Relaxed structures: UB2C

One point defect at a time was put into UB2C: C-on-B antisite; B-on-C antisite; C interstitial. The perfect cell has 32 atoms. In each cell the atoms and the lattice relaxed.

UB2C (Pmma), relaxed in PBEsol:
{"group": "Pmma", "cell": {"a": 5.982, "b": 3.438, "c": 4.067}, "sites": [["B", "4j", 0.0996, 0.5, 0.8419], ["C", "2d", 0, 0.5, 0.5], ["U", "2e", 0.25, 0, 0.3068]]}

A neutral C-on-B antisite in UB2C (Pmma), 32-atom cell, relaxed in PBEsol:
32
Lattice="-5.9428 0 -4.05 5.941 0 -4.0473 -0.0009 -6.9078 -4.0486" pbc="T T T"
C -0.007 -5.181 -10.125
B 2.382 -5.181 -8.77
B -3.519 -5.181 -8.698
B 0.567 -5.181 -8.732
C -2.404 -5.181 -7.472
B 3.558 -5.181 -7.467
B 5.35 -5.181 -7.462
B -2.38 -1.716 -7.457
B -0.594 -1.722 -7.456
B -0.652 -5.181 -7.448
U 1.48 -6.907 -6.861
U -4.457 -3.451 -6.852
U 1.48 -3.455 -6.861
U 1.485 -0.003 -6.851
C -2.945 -5.181 -6.127
C -0.005 -5.181 -6.074
C 2.973 -5.181 -6.064
C -2.974 -1.722 -6.071
C 0.003 -1.716 -6.071
C 2.968 -1.732 -6.07
U 4.453 -3.451 -5.282
U -1.48 -3.444 -5.288
U -1.489 -0.003 -5.283
B 0.607 -5.181 -4.683
B -5.35 -1.728 -4.684
B -3.563 -1.728 -4.684
B 0.592 -1.726 -4.682
B 2.378 -1.726 -4.682
B -2.379 -1.738 -3.409
B -0.593 -1.732 -3.408
C 0.004 -1.738 -2.022
U -1.479 -0.01 -1.239

A neutral C-on-B antisite in UB2C (Pmma), 32-atom cell, relaxed in r2SCAN:
32
Lattice="-5.9548 0 -4.0732 5.9547 0 -4.073 -0.0001 -7.0144 -4.0731" pbc="T T T"
C -0.005 -5.261 -10.187
B -3.523 -5.261 -8.754
B 0.563 -5.261 -8.79
B 2.396 -5.261 -8.827
C -2.414 -5.261 -7.518
B -0.639 -5.261 -7.49
B 3.562 -5.261 -7.509
B 5.368 -5.261 -7.505
B -0.588 -1.751 -7.498
B -2.389 -1.745 -7.499
U -4.467 -3.503 -6.905
U 1.485 -3.507 -6.919
U 1.488 -0.004 -6.905
C -2.952 -5.261 -6.167
C -0.003 -5.261 -6.11
C 2.982 -5.261 -6.1
C 2.976 -1.758 -6.107
C -2.979 -1.749 -6.107
C 0.005 -1.746 -6.107
U -1.483 -3.497 -5.3
U 4.466 -3.503 -5.302
U -1.488 -0.005 -5.302
B 0.601 -5.261 -4.712
B -5.366 -1.754 -4.713
B -3.564 -1.753 -4.714
B 0.588 -1.753 -4.713
B 2.391 -1.754 -4.714
B -2.389 -1.763 -3.426
B -0.588 -1.757 -3.425
U 1.485 0 -2.846
C 0.005 -1.761 -2.034
U -1.483 -0.01 -1.227

A neutral B-on-C antisite in UB2C (Pmma), 32-atom cell, spin-polarized, relaxed in PBEsol:
{"group": "C2/m", "cell": {"a": 8.172, "b": 13.804, "c": 7.241, "beta": 124.3}, "sites": [["B", "2d", 0, 0.5, 0.5], ["B", "4i", 0.129, 0, 0.0999], ["B", "4i", 0.1292, 0.5, 0.0991], ["B", "4i", 0.2197, 0, 0.5999], ["B", "4i", 0.2304, 0.5, 0.6032], ["B", "8j", 0.1291, 0.2495, 0.0998], ["B", "8j", 0.2201, 0.2499, 0.5989], ["C", "2c", 0, 0, 0.5], ["C", "4e", 0.25, 0.25, 0], ["C", "4h", 0, 0.2502, 0.5], ["C", "4i", 0.2494, 0.5, 0.9988], ["U", "8j", 0.0267, 0.3741, 0.7521], ["U", "8j", 0.0291, 0.1246, 0.7504]]}
